Relaxed structures: GaP

One point defect at a time was put into strained GaP: Ga vacancy; P interstitial. The perfect cell has 32 atoms. Its lattice was held, and the atoms relaxed.

A neutral Ga vacancy in GaP (I-4m2), under +1.2% of biaxial strain in the (001) plane, 32-atom cell, spin-polarized, relaxed in PBE (VASP):
{"group": "I-42m", "cell": {"a": 11.139, "c": 10.897}, "sites": [["Ga", "2b", 0, 0, 0.5], ["Ga", "4c", 0, 0.5, 0], ["Ga", "8i", 0.2487, 0.2487, 0.9984], ["Ga", "16j", 0.0012, 0.2475, 0.7532], ["P", "8i", 0.1223, 0.1223, 0.88], ["P", "8i", 0.1247, 0.1247, 0.3738], ["P", "16j", 0.1254, 0.3743, 0.6254]]}

A neutral P interstitial in GaP (I-4m2), under +1.2% of biaxial strain in the (001) plane, 32-atom cell, relaxed in PBE (VASP):
33
Lattice="0 7.8768 -5.4483 -7.8768 0 -5.4483 0 7.8768 5.4483" pbc="T T T"
Ga -5.972 9.828 -8.196
P -7.807 13.527 -6.871
P -3.947 5.92 -6.755
P -4.025 9.868 -6.817
Ga -4.075 7.913 -5.45
Ga -7.869 7.905 -5.439
Ga -7.857 11.698 -5.404
Ga -3.966 11.816 -5.431
P -5.932 3.873 -4.167
P -5.968 7.847 -4.046
P -2.195 7.942 -3.991
P -5.91 11.738 -4.031
P -2.024 11.869 -4.041
P -5.67 15.637 -3.947
Ga -2.12 2.059 -2.79
Ga -5.855 5.794 -2.806
Ga -1.966 5.887 -2.724
Ga -2.055 9.921 -2.661
Ga -5.881 13.682 -2.657
Ga -1.98 13.812 -2.652
Ga -5.976 9.76 -2.612
P -0.188 2.328 -1.471
P -3.924 5.891 -1.362
P -0.007 5.995 -1.372
P -0.047 9.813 -1.376
P -3.979 9.823 -1.294
P -6.584 7.297 -0.488
Ga -0.549 0.589 -0.026
Ga -0.081 4.119 0.042
Ga -3.959 11.815 -0.025
Ga -3.777 7.842 0.051
P -2.007 11.854 1.302
P -1.878 7.903 1.434
